Cubic Ba2HgTeO6 from first principles

Ba2HgTeO6 was derived from Ba2ZnMoO6 (Fm-3m) by replacing Mo by Te, then replacing Zn by Hg.

Structure relaxed by PBEsol in the program VASP. Also run on that structure: rSCAN (GPAW). Relaxed separately: the machine-learned potential PET-OMat-S.

Computing times, on virtual CPUs of a shared server
Method | k-points | One run
PBEsol (VASP) | 6×6×6 | not given
rSCAN (GPAW) | 6×6×6 | 6.5 min on 6 CPUs
PET-OMat-S | n/a | under 1 s on 1 CPU
One run is the wall time to compute the 10-atom cell from scratch, at fixed geometry with those k-points, plus any analysis of its bands, orbitals and charges, which differs between methods.

A machine-learned potential finds that this structure, once disturbed, distorts and gains at least 20 meV per atom. Spin-orbit coupling is left out of the properties listed below, though the crystal holds Hg and Te.

Property | PBEsol | PET-OMat-S | rSCAN
Band gap (eV) | 0.00 | n/a | 0.41
Formation energy (eV/atom) | −1.814 | n/a | n/a
Volume per atom (Å³) | 15.14 | 15.77 | n/a
Bulk modulus (GPa) | 119 | 103 | n/a
Shear modulus (GPa) | 33 | 33 | n/a
Debye temperature from elasticity (K) | 283 | 282 | n/a
Highest TO phonon at Γ (cm⁻¹) | 686 | 649 | n/a

It has no band gap in PBEsol.

At 0 K, PBEsol finds it unstable, with imaginary vibration at the zone centre (down to 126i cm⁻¹).

The crystal is cubic (Fm-3m). Its primitive cell in extended XYZ format, in Å:
10
Lattice="0 4.2302 4.2302 4.2302 0 4.2302 4.2302 4.2302 0" pbc="T T T"
O 1.943 4.23 4.23
O 6.518 4.23 4.23
O 4.23 1.943 4.23
O 4.23 6.518 4.23
O 4.23 4.23 1.943
O 4.23 4.23 6.518
Hg 4.23 4.23 4.23
Te 0 0 0
Ba 2.115 2.115 2.115
Ba 6.345 6.345 6.345

Hg has 6 O at 2.29 Å; Te has 6 O at 1.94 Å.